Relaxed structures: Zr2PtGa3

One point defect at a time was put into Zr2PtGa3: Ga vacancy; Ga-on-Pt antisite; Zr-on-Pt antisite. The perfect cell has 36 atoms. Its lattice was held, and the atoms relaxed.

A neutral Ga vacancy in Zr2PtGa3 (P63/mmc), 36-atom cell, relaxed in r2SCAN:
{"group": "C2", "cell": {"a": 15.864, "b": 9.159, "c": 9.897, "beta": 122.3}, "sites": [["Ga", "2a", 0, 0.9117, 0], ["Ga", "4c", 0.0797, 0.9775, 0.4997], ["Ga", "4c", 0.0825, 0.6692, 0.004], ["Ga", "4c", 0.0825, 0.518, 0.5009], ["Ga", "4c", 0.0857, 0.1678, 0.001], ["Ga", "4c", 0.1615, 0.2571, 0.4999], ["Ga", "4c", 0.1667, 0.4102, 0.0005], ["Ga", "4c", 0.2464, 0.1678, 0.9982], ["Ga", "4c", 0.2469, 0.4984, 0.4999], ["Pt", "4c", 0.0816, 0.0831, 0.2509], ["Pt", "4c", 0.0843, 0.5883, 0.7554], ["Pt", "4c", 0.2473, 0.0829, 0.748], ["Zr", "4c", 0.0582, 0.4176, 0.1804], ["Zr", "4c", 0.0597, 0.2496, 0.6794], ["Zr", "4c", 0.1044, 0.9099, 0.8127], ["Zr", "4c", 0.1097, 0.7502, 0.3185], ["Zr", "4c", 0.2288, 0.9186, 0.1809], ["Zr", "4c", 0.2316, 0.7501, 0.6824]]}

A neutral Ga vacancy in Zr2PtGa3 (P63/mmc), 36-atom cell, relaxed in PBEsol:
{"group": "C2", "cell": {"a": 15.78, "b": 9.11, "c": 9.82, "beta": 122.39}, "sites": [["Ga", "2a", 0, 0.9115, 0], ["Ga", "4c", 0.0795, 0.9756, 0.4999], ["Ga", "4c", 0.0822, 0.6693, 0.0038], ["Ga", "4c", 0.0828, 0.519, 0.5006], ["Ga", "4c", 0.0857, 0.168, 0.001], ["Ga", "4c", 0.1611, 0.2573, 0.4997], ["Ga", "4c", 0.1666, 0.4105, 0.0002], ["Ga", "4c", 0.246, 0.1681, 0.998], ["Ga", "4c", 0.247, 0.4978, 0.4999], ["Pt", "4c", 0.0817, 0.0828, 0.2512], ["Pt", "4c", 0.0844, 0.5886, 0.755], ["Pt", "4c", 0.2473, 0.0828, 0.7478], ["Zr", "4c", 0.0585, 0.4176, 0.1812], ["Zr", "4c", 0.0596, 0.2499, 0.6791], ["Zr", "4c", 0.1045, 0.9106, 0.813], ["Zr", "4c", 0.1095, 0.7502, 0.3181], ["Zr", "4c", 0.229, 0.9186, 0.1817], ["Zr", "4c", 0.2315, 0.75, 0.6825]]}

A neutral Ga-on-Pt antisite in Zr2PtGa3 (P63/mmc), 36-atom cell, relaxed in r2SCAN:
{"group": "R-3", "cell": {"a": 9.159, "c": 25.097}, "sites": [["Ga", "3a", 0, 0, 0], ["Ga", "18f", 0.0006, 0.1761, 0.9145], ["Ga", "18f", 0.0022, 0.1719, 0.2499], ["Ga", "18f", 0.0024, 0.8306, 0.4163], ["Pt", "3b", 0, 0, 0.5], ["Pt", "6c", 0, 0, 0.1665], ["Pt", "6c", 0, 0, 0.3329], ["Zr", "18f", 0.0003, 0.6697, 0.9771], ["Zr", "18f", 0.0014, 0.337, 0.8101]]}

A neutral Ga-on-Pt antisite in Zr2PtGa3 (P63/mmc), 36-atom cell, relaxed in PBEsol:
{"group": "R-3", "cell": {"a": 9.11, "c": 24.876}, "sites": [["Ga", "3a", 0, 0, 0], ["Ga", "18f", 0.0006, 0.1763, 0.9146], ["Ga", "18f", 0.002, 0.1721, 0.2499], ["Ga", "18f", 0.0022, 0.8301, 0.4164], ["Pt", "3b", 0, 0, 0.5], ["Pt", "6c", 0, 0, 0.1664], ["Pt", "6c", 0, 0, 0.3329], ["Zr", "18f", 0.0002, 0.6693, 0.9773], ["Zr", "18f", 0.0013, 0.3369, 0.8102]]}

A neutral Zr-on-Pt antisite in Zr2PtGa3 (P63/mmc), 36-atom cell, relaxed in r2SCAN:
{"group": "R-3", "cell": {"a": 9.159, "c": 25.097}, "sites": [["Ga", "18f", 0.0001, 0.1774, 0.9135], ["Ga", "18f", 0.0012, 0.1708, 0.2499], ["Ga", "18f", 0.0023, 0.8311, 0.4173], ["Pt", "3b", 0, 0, 0.5], ["Pt", "6c", 0, 0, 0.168], ["Pt", "6c", 0, 0, 0.3334], ["Zr", "3a", 0, 0, 0], ["Zr", "18f", 0.0003, 0.6647, 0.9778], ["Zr", "18f", 0.0016, 0.3365, 0.8112]]}

A neutral Zr-on-Pt antisite in Zr2PtGa3 (P63/mmc), 36-atom cell, relaxed in PBEsol:
{"group": "R-3", "cell": {"a": 9.11, "c": 24.876}, "sites": [["Ga", "18f", 0, 0.1772, 0.9133], ["Ga", "18f", 0.0011, 0.1712, 0.2499], ["Ga", "18f", 0.0022, 0.8307, 0.4172], ["Pt", "3b", 0, 0, 0.5], ["Pt", "6c", 0, 0, 0.168], ["Pt", "6c", 0, 0, 0.3334], ["Zr", "3a", 0, 0, 0], ["Zr", "18f", 0.0003, 0.6647, 0.978], ["Zr", "18f", 0.0016, 0.3366, 0.8111]]}
